Relaxed structures: Nb4Sn3

One point defect at a time was put into Nb4Sn3: Sn-on-Nb antisite (14-fold site); Nb vacancy (10-fold site); Sn vacancy (14-fold site). The perfect cell has 35 atoms. Its lattice was held, and the atoms relaxed.

A neutral Sn-on-Nb antisite (14-fold site) in Nb4Sn3 (I4/mmm), 35-atom cell, relaxed in r2SCAN:
{"group": "I4", "cell": {"a": 8.062, "c": 21.132}, "sites": [["Nb", "2a", 0, 0, 0.2312], ["Nb", "2a", 0, 0, 0.3689], ["Nb", "2a", 0, 0, 0.6594], ["Nb", "8c", 0.0999, 0.3, 0.1598], ["Nb", "8c", 0.1, 0.3016, 0.8695], ["Nb", "8c", 0.1, 0.301, 0.7297], ["Nb", "8c", 0.1059, 0.2997, 0.4382], ["Sn", "2a", 0, 0, 0.0944], ["Sn", "2a", 0, 0, 0.5084], ["Sn", "2a", 0, 0, 0.7961], ["Sn", "2a", 0, 0, 0.9442], ["Sn", "8c", 0.1005, 0.3001, 0.2993], ["Sn", "8c", 0.1041, 0.2982, 0.5919], ["Sn", "8c", 0.1059, 0.3198, 0.011]]}

A neutral Sn-on-Nb antisite (14-fold site) in Nb4Sn3 (I4/mmm), 35-atom cell, relaxed in PBEsol:
{"group": "I4", "cell": {"a": 7.979, "c": 21.075}, "sites": [["Nb", "2a", 0, 0, 0.2309], ["Nb", "2a", 0, 0, 0.3693], ["Nb", "2a", 0, 0, 0.6601], ["Nb", "8c", 0.0997, 0.3002, 0.1605], ["Nb", "8c", 0.1001, 0.3013, 0.7296], ["Nb", "8c", 0.1003, 0.3018, 0.8695], ["Nb", "8c", 0.1054, 0.2994, 0.4375], ["Sn", "2a", 0, 0, 0.0942], ["Sn", "2a", 0, 0, 0.5083], ["Sn", "2a", 0, 0, 0.7962], ["Sn", "2a", 0, 0, 0.943], ["Sn", "8c", 0.1004, 0.3, 0.2994], ["Sn", "8c", 0.1038, 0.2979, 0.5923], ["Sn", "8c", 0.1051, 0.3187, 0.0108]]}

A neutral Nb vacancy (10-fold site) in Nb4Sn3 (I4/mmm), 35-atom cell, relaxed in r2SCAN:
{"group": "I4", "cell": {"a": 8.062, "c": 21.132}, "sites": [["Nb", "2a", 0, 0, 0.3744], ["Nb", "2a", 0, 0, 0.6591], ["Nb", "2a", 0, 0, 0.9386], ["Nb", "8c", 0.0988, 0.2976, 0.4393], ["Nb", "8c", 0.0999, 0.3006, 0.7277], ["Nb", "8c", 0.1018, 0.3063, 0.1599], ["Nb", "8c", 0.1032, 0.3009, 0.8718], ["Sn", "2a", 0, 0, 0.0985], ["Sn", "2a", 0, 0, 0.5112], ["Sn", "2a", 0, 0, 0.8], ["Sn", "8c", 0.098, 0.2969, 0.0098], ["Sn", "8c", 0.0999, 0.2992, 0.2986], ["Sn", "8c", 0.1023, 0.3006, 0.5902]]}

A neutral Nb vacancy (10-fold site) in Nb4Sn3 (I4/mmm), 35-atom cell, relaxed in PBEsol:
{"group": "I4", "cell": {"a": 7.979, "c": 21.075}, "sites": [["Nb", "2a", 0, 0, 0.3755], ["Nb", "2a", 0, 0, 0.6595], ["Nb", "2a", 0, 0, 0.9376], ["Nb", "8c", 0.0987, 0.3009, 0.7278], ["Nb", "8c", 0.0989, 0.2981, 0.4389], ["Nb", "8c", 0.102, 0.3063, 0.1604], ["Nb", "8c", 0.1025, 0.3013, 0.8715], ["Sn", "2a", 0, 0, 0.0996], ["Sn", "2a", 0, 0, 0.5113], ["Sn", "2a", 0, 0, 0.7998], ["Sn", "8c", 0.098, 0.2961, 0.0095], ["Sn", "8c", 0.0993, 0.296, 0.2983], ["Sn", "8c", 0.1022, 0.301, 0.5905]]}

A neutral Sn vacancy (14-fold site) in Nb4Sn3 (I4/mmm), 35-atom cell, relaxed in r2SCAN:
{"group": "I4", "cell": {"a": 8.062, "c": 21.132}, "sites": [["Nb", "2a", 0, 0, 0.225], ["Nb", "2a", 0, 0, 0.3737], ["Nb", "2a", 0, 0, 0.6599], ["Nb", "2a", 0, 0, 0.9349], ["Nb", "8c", 0.0964, 0.3011, 0.44], ["Nb", "8c", 0.0982, 0.303, 0.7266], ["Nb", "8c", 0.0995, 0.298, 0.1609], ["Nb", "8c", 0.1005, 0.3007, 0.8722], ["Sn", "2a", 0, 0, 0.5109], ["Sn", "2a", 0, 0, 0.7981], ["Sn", "8c", 0.0956, 0.2853, 0.0118], ["Sn", "8c", 0.101, 0.3022, 0.59], ["Sn", "8c", 0.1011, 0.2989, 0.3]]}

A neutral Sn vacancy (14-fold site) in Nb4Sn3 (I4/mmm), 35-atom cell, relaxed in PBEsol:
{"group": "I4", "cell": {"a": 7.979, "c": 21.075}, "sites": [["Nb", "2a", 0, 0, 0.2247], ["Nb", "2a", 0, 0, 0.3737], ["Nb", "2a", 0, 0, 0.6605], ["Nb", "2a", 0, 0, 0.9338], ["Nb", "8c", 0.0963, 0.3012, 0.4395], ["Nb", "8c", 0.098, 0.3031, 0.7266], ["Nb", "8c", 0.0997, 0.2974, 0.1613], ["Nb", "8c", 0.1007, 0.301, 0.8723], ["Sn", "2a", 0, 0, 0.5106], ["Sn", "2a", 0, 0, 0.7981], ["Sn", "8c", 0.0951, 0.2834, 0.012], ["Sn", "8c", 0.1001, 0.3022, 0.5902], ["Sn", "8c", 0.1012, 0.2988, 0.3]]}
